Relaxed structures: Na6CdCl8

In Na6CdCl8, a fraction x of the Na atoms was replaced by Li. Every composition used one cell of 15 atoms with 6 of these sites, and the atoms and the lattice relaxed.

Na6CdCl8 (Fm-3m), relaxed in PBE (GPAW):
{"group": "Fm-3m", "cell": {"a": 11.371}, "sites": [["Cd", "4a", 0, 0, 0], ["Cl", "8c", 0.25, 0.25, 0.25], ["Cl", "24e", 0, 0, 0.2347], ["Na", "24d", 0, 0.25, 0.25]]}

Li6CdCl8 (Fm-3m), relaxed in PBE (GPAW):
{"group": "Fm-3m", "cell": {"a": 10.451}, "sites": [["Cd", "4a", 0, 0, 0], ["Cl", "8c", 0.25, 0.25, 0.25], ["Cl", "24e", 0, 0, 0.2507], ["Li", "24d", 0, 0.25, 0.25]]}
